Relaxed structures: ScNiSb

The amount of Hf in ScNiSb was varied, by putting it in place of one Sc atom in cells of 24 and 12 atoms. In each cell the atoms and the lattice relaxed.

Hf substituting for Sc in ScNiSb (F-43m), 12.5% Hf, relaxed in r2SCAN (VASP):
{"group": "F-43m", "cell": {"a": 12.159}, "sites": [["Hf", "4d", 0.25, 0.25, 0.75], ["Ni", "16e", 0.125, 0.125, 0.375], ["Ni", "16e", 0.1271, 0.1271, 0.8729], ["Sb", "4a", 0, 0, 0], ["Sb", "4b", 0, 0, 0.5], ["Sb", "24g", 0.0009, 0.25, 0.25], ["Sc", "4c", 0.25, 0.25, 0.25], ["Sc", "24f", 0, 0, 0.2506]]}

Hf substituting for Sc in ScNiSb (F-43m), 12.5% Hf, relaxed in PBEsol (VASP):
{"group": "F-43m", "cell": {"a": 12.066}, "sites": [["Hf", "4d", 0.25, 0.25, 0.75], ["Ni", "16e", 0.1249, 0.1249, 0.3751], ["Ni", "16e", 0.1268, 0.1268, 0.8732], ["Sb", "4a", 0, 0, 0], ["Sb", "4b", 0, 0, 0.5], ["Sb", "24g", 0.001, 0.25, 0.25], ["Sc", "4c", 0.25, 0.25, 0.25], ["Sc", "24f", 0, 0, 0.2506]]}

Hf substituting for Sc in ScNiSb (F-43m), 25% Hf, relaxed in r2SCAN (VASP):
{"group": "P-43m", "cell": {"a": 6.078}, "sites": [["Hf", "1b", 0.5, 0.5, 0.5], ["Ni", "4e", 0.254, 0.254, 0.746], ["Sb", "1a", 0, 0, 0], ["Sb", "3c", 0, 0.5, 0.5], ["Sc", "3d", 0, 0, 0.5]]}

Hf substituting for Sc in ScNiSb (F-43m), 25% Hf, relaxed in PBEsol (VASP):
{"group": "P-43m", "cell": {"a": 6.033}, "sites": [["Hf", "1b", 0.5, 0.5, 0.5], ["Ni", "4e", 0.2534, 0.2534, 0.7466], ["Sb", "1a", 0, 0, 0], ["Sb", "3c", 0, 0.5, 0.5], ["Sc", "3d", 0, 0, 0.5]]}
